Relaxed structures: Fe6Co2PtNi

The amount of Mn in Fe6Co2PtNi was varied, by putting it in place of one Fe atom (next to 4 Fe and 4 Ni) in cells of 40, 20 and 10 atoms. In each cell the atoms and the lattice relaxed.

Fe6Co2PtNi (P4mm), spin-polarized, relaxed in LDA (VASP):
{"group": "P4mm", "cell": {"a": 2.694, "c": 15.239}, "sites": [["Co", "1b", 0.5, 0.5, 0.1946], ["Co", "1b", 0.5, 0.5, 0.3801], ["Fe", "1a", 0, 0, 0.1002], ["Fe", "1a", 0, 0, 0.2888], ["Fe", "1a", 0, 0, 0.4789], ["Fe", "1a", 0, 0, 0.7169], ["Fe", "1a", 0, 0, 0.9155], ["Fe", "1b", 0.5, 0.5, 0.0075], ["Ni", "1b", 0.5, 0.5, 0.8192], ["Pt", "1b", 0.5, 0.5, 0.5983]]}

Fe6Co2PtNi (P4mm), spin-polarized, relaxed in r2SCAN (our DFT code):
{"group": "P4mm", "cell": {"a": 2.785, "c": 15.47}, "sites": [["Co", "1b", 0.5, 0.5, 0.1977], ["Co", "1b", 0.5, 0.5, 0.3841], ["Fe", "1a", 0, 0, 0.1043], ["Fe", "1a", 0, 0, 0.2901], ["Fe", "1a", 0, 0, 0.4782], ["Fe", "1a", 0, 0, 0.7126], ["Fe", "1a", 0, 0, 0.9128], ["Fe", "1b", 0.5, 0.5, 0.008], ["Ni", "1b", 0.5, 0.5, 0.819], ["Pt", "1b", 0.5, 0.5, 0.5932]]}

Mn substituting for Fe (next to 4 Fe and 4 Ni) in Fe6Co2PtNi (P4mm), 4.17% Mn, spin-polarized, relaxed in PBEsol (our DFT code):
{"group": "I4mm", "cell": {"a": 5.485, "c": 30.684}, "sites": [["Co", "8c", 0.25, 0.25, 0.0981], ["Co", "8c", 0.25, 0.25, 0.6908], ["Fe", "2a", 0, 0, 0.0507], ["Fe", "2a", 0, 0, 0.1446], ["Fe", "2a", 0, 0, 0.2394], ["Fe", "2a", 0, 0, 0.3578], ["Fe", "2a", 0, 0, 0.5508], ["Fe", "2a", 0, 0, 0.6447], ["Fe", "2a", 0, 0, 0.7395], ["Fe", "2a", 0, 0, 0.8572], ["Fe", "2a", 0, 0, 0.9571], ["Fe", "4b", 0, 0.5, 0.0511], ["Fe", "4b", 0, 0.5, 0.1447], ["Fe", "4b", 0, 0.5, 0.2395], ["Fe", "4b", 0, 0.5, 0.3575], ["Fe", "4b", 0, 0.5, 0.4573], ["Fe", "8c", 0.2493, 0.2493, 0.0041], ["Mn", "2a", 0, 0, 0.4559], ["Ni", "8c", 0.2479, 0.2479, 0.9093], ["Pt", "8c", 0.2498, 0.2498, 0.2982]]}

Mn substituting for Fe (next to 4 Fe and 4 Ni) in Fe6Co2PtNi (P4mm), 4.17% Mn, spin-polarized, relaxed in r2SCAN (our DFT code):
{"group": "I4mm", "cell": {"a": 5.574, "c": 31.029}, "sites": [["Co", "8c", 0.2497, 0.2497, 0.5994], ["Co", "8c", 0.2499, 0.2499, 0.6922], ["Fe", "2a", 0, 0, 0.0531], ["Fe", "2a", 0, 0, 0.1454], ["Fe", "2a", 0, 0, 0.239], ["Fe", "2a", 0, 0, 0.3563], ["Fe", "2a", 0, 0, 0.5522], ["Fe", "2a", 0, 0, 0.6453], ["Fe", "2a", 0, 0, 0.7391], ["Fe", "2a", 0, 0, 0.8554], ["Fe", "2a", 0, 0, 0.9569], ["Fe", "4b", 0, 0.5, 0.0529], ["Fe", "4b", 0, 0.5, 0.1454], ["Fe", "4b", 0, 0.5, 0.2391], ["Fe", "4b", 0, 0.5, 0.3559], ["Fe", "4b", 0, 0.5, 0.4565], ["Fe", "8c", 0.2486, 0.2486, 0.0046], ["Mn", "2a", 0, 0, 0.4535], ["Ni", "8c", 0.2449, 0.2449, 0.9084], ["Pt", "8c", 0.2497, 0.2497, 0.2964]]}

Mn substituting for Fe (next to 4 Fe and 4 Ni) in Fe6Co2PtNi (P4mm), 8.33% Mn, spin-polarized, relaxed in PBEsol (our DFT code):
20
Lattice="-2.7441 2.7441 0 -2.7441 -2.7441 0 2.7441 0 15.3256" pbc="T T T"
Fe -1.372 -1.372 0.136
Fe -1.372 1.372 0.136
Fe -2.744 0 1.544
Fe 0 0 1.565
Co -1.372 -1.372 3.003
Co -1.372 1.372 3.003
Fe -2.744 0 4.428
Fe 0 0 4.434
Co -1.372 -1.372 5.848
Co -1.372 1.372 5.848
Fe -2.744 0 7.337
Fe 0 0 7.339
Pt -1.372 -1.372 9.139
Pt -1.372 1.372 9.139
Fe -2.744 0 10.958
Fe 0 0 10.959
Ni -1.372 -1.372 12.545
Ni -1.372 1.372 12.545
Fe -2.744 0 14.034
Mn 0 0 13.991

Mn substituting for Fe (next to 4 Fe and 4 Ni) in Fe6Co2PtNi (P4mm), 8.33% Mn, spin-polarized, relaxed in r2SCAN (our DFT code):
20
Lattice="-2.7871 2.7871 0 -2.7871 -2.7871 0 2.7871 0 15.5531" pbc="T T T"
Fe -1.394 -1.394 0.165
Fe -1.394 1.394 0.165
Fe -2.787 0 1.648
Fe 0 0 1.666
Co -1.394 -1.394 3.105
Co -1.394 1.394 3.105
Fe -2.787 0 4.529
Fe 0 0 4.533
Co -1.394 -1.394 5.984
Co -1.394 1.394 5.984
Fe -2.787 0 7.439
Fe 0 0 7.437
Pt -1.394 -1.394 9.212
Pt -1.394 1.394 9.212
Fe -2.787 0 11.061
Fe 0 0 11.06
Ni -1.394 -1.394 12.667
Ni -1.394 1.394 12.667
Mn 0 0 14.128
Fe -2.787 0 14.21

Mn substituting for Fe (next to 4 Fe and 4 Ni) in Fe6Co2PtNi (P4mm), 16.7% Mn, spin-polarized, relaxed in PBEsol (our DFT code):
10
Lattice="2.7371 0 0 0 2.7371 0 0 0 15.3528" pbc="T T T"
Fe 1.369 1.369 0.122
Fe 0 0 1.545
Co 1.369 1.369 2.996
Fe 0 0 4.435
Co 1.369 1.369 5.85
Fe 0 0 7.352
Pt 1.369 1.369 9.158
Fe 0 0 10.984
Ni 1.369 1.369 12.581
Mn 0 0 14.063

Mn substituting for Fe (next to 4 Fe and 4 Ni) in Fe6Co2PtNi (P4mm), 16.7% Mn, spin-polarized, relaxed in LDA (VASP):
10
Lattice="2.661 0 0 0 2.661 0 0 0 15.5313" pbc="T T T"
Fe 1.331 1.331 0.093
Fe 0 0 1.56
Co 1.331 1.331 3.013
Fe 0 0 4.492
Co 1.331 1.331 5.908
Fe 0 0 7.449
Pt 1.331 1.331 9.298
Fe 0 0 11.127
Ni 1.331 1.331 12.7
Mn 0 0 14.251

Mn substituting for Fe (next to 4 Fe and 4 Ni) in Fe6Co2PtNi (P4mm), 16.7% Mn, spin-polarized, relaxed in r2SCAN (our DFT code):
10
Lattice="2.7842 0 0 0 2.7842 0 0 0 15.735" pbc="T T T"
Fe 1.392 1.392 0.197
Fe 0 0 1.737
Co 1.392 1.392 3.174
Fe 0 0 4.614
Co 1.392 1.392 6.063
Fe 0 0 7.529
Pt 1.392 1.392 9.314
Fe 0 0 11.162
Ni 1.392 1.392 12.733
Mn 0 0 14.285
